Tetragonal Nb4FeP from first principles

The starting structure is Materials Project mp-1103173.

Method
VASP relaxed the atoms and the lattice in PBE, with PBE PAW potentials (P, Fe_pv, Nb_pv), a 520 eV cutoff, Gaussian smearing of 0.1 eV and 4×4×5 k-points along the computed cell's own vectors. The spins are collinear and spin–orbit coupling is left out, so no moment has an orbital part. An atom's moment is the part within a sphere round it, so the atoms' moments needn't add up to the cell's.

Computing times, on virtual CPUs of a shared Intel Xeon server
Method | k-points | Work | Runs | Total CPU time
PBE (VASP) | 4×4×5 | 1 cell of 12 atoms, relaxed | 7 | 4.7 h
A total includes any relaxation, mostly from another method's geometry, and further runs for band edges, spin states, other properties or references, whose cells and meshes can differ.

The PBE formation energy is against the pure elements, each relaxed by the same method, and has no fitted corrections. In a test on known compounds, such values lay typically 0.05 eV per atom from measured enthalpies, and over 0.18 in one case of ten. It doesn't show whether the crystal is stable against other compounds.

Results
Net spin moment of the 12-atom cell: PBE gives 0.00 μB
Formation energy: PBE gives −0.388 eV/atom
Volume: PBE gives 15.96 Å³ per atom

In PBE the state given has no atom with a moment of 0.1 μB or more, and no gap or one of under 0.1 eV. Its spins started with sizes of 3 μB on Fe. The crystal was first relaxed from a start with parallel spins, and two other patterns of signs were then tried at that geometry. Both ended with much the same moments as the first. An order that wasn't tried may lie lower. The relaxation kept the symmetry of the atoms and their starting spins. Any distortions of under 0.02 Å were then averaged out.

Structure
The crystal is tetragonal, P4/mcc (No. 124), with a = 6.119 Å, c = 5.115 Å. These and the sites are of the conventional cell, and the computed one has 12 atoms.

Element | Site | Position | Spin moment in PBE (μB)
P | 2c | 1/2, 1/2, 1/4 | 0.00
Fe | 2a | 0, 0, 1/4 | 0.00
Nb | 8m | 0.3333, 0.1590, 0 | 0.00